Computed properties of NbV2Rh3 (P4/mmm)

The starting structure is a calculated one from the Alexandria database (agm005790244).

Our DFT code relaxed the cell in r2SCAN, with our DFT code's soft PAW datasets, plane waves to 500 eV, Gaussian smearing of 0.1 eV. A copy was also relaxed with PBEsol (our DFT code).

Computing times, on virtual CPUs of a shared AMD EPYC server
Method | k-points | One run
r2SCAN (our DFT code) | 14×14×4 | 52 s on 1 CPU
PBEsol (our DFT code) | 14×14×4 | 36 s on 1 CPU
OFR2 (VASP) | 14×14×4 | not given
SCAN (VASP) | 14×14×4 | not given
HSE06 (our DFT code) | 11×11×3 | 38 s on 4 CPUs
RPA@r2SCAN (VASP) | n/a | not given
One run is the wall time to compute the 6-atom cell from scratch, at fixed geometry with those k-points, plus any analysis of its bands, orbitals and charges, which differs between methods. The RPA's time for a cell covers about twenty starts of its program, on the primitive cell and several k-meshes, which count as one run.

The plasma energy is the unscreened one, from the bands' slopes on the Fermi surface, which was sampled on a fine grid of its own, and not on the k-mesh. It is not the plasmon's energy, which is shifted by transitions between bands. Among metals that have been measured, Drude fits to optical data mostly come within 10% of such values for simple and noble metals. They are up to about 40% lower for transition metals and their compounds, and lower still for strongly correlated ones. The mean over directions is a root mean square. The product ρλ of resistivity and mean free path follows from the Fermi surface alone, which was sampled on a fine grid of its own, and not on the k-mesh. It assumes one mean free path λ for all electrons, and gives neither ρ nor λ by itself. The smaller it is, the less resistivity a thin film's or wire's surfaces add. As a guide to real films it is rough: among metals that have been measured, fits to resistivity against thickness match it for some, and are larger for most, at times tenfold. The mean over directions is a harmonic one.

data_NbV2Rh3
_symmetry_space_group_name_H-M 'P4/mmm'
_symmetry_Int_Tables_number 123
_cell_length_a 2.773
_cell_length_b 2.773
_cell_length_c 11.03
_cell_angle_alpha 90
_cell_angle_beta 90
_cell_angle_gamma 90
loop_
_atom_site_label
_atom_site_fract_x
_atom_site_fract_y
_atom_site_fract_z
V1 0 0 0.3382
Nb1 0 0 0
Rh1 0.5 0.5 0.5
Rh2 0.5 0.5 0.1848

Method | Formation energy (eV/atom) | Volume per atom (Å³) | Drude plasma energy (mean over directions), in eV | Resistivity times mean free path, ρλ (mean over directions), in 10⁻¹⁶ Ω m²
r2SCAN | −0.419 | 14.13 | 6.52 | 6.07
PBEsol | −0.393 | 13.89 | 6.55 | 5.92

It has no band gap in r2SCAN, and the states at the Fermi level are mainly V d and Rh d. It has none in HSE06 either.

At 0 K, PBEsol finds an imaginary vibration in a supercell of 300 atoms, which may only come from too few k-points, though PBEsol in the program VASP finds no imaginary vibration at the zone centre. The RPA's numerical error is about 5 meV per atom in a crystal with a clear gap and 15 in one without, or at times three times that, so it doesn't resolve smaller differences. In RPA@r2SCAN (VASP), at the r2SCAN geometry, this crystal's formation energy from the elements is −0.418 eV/atom.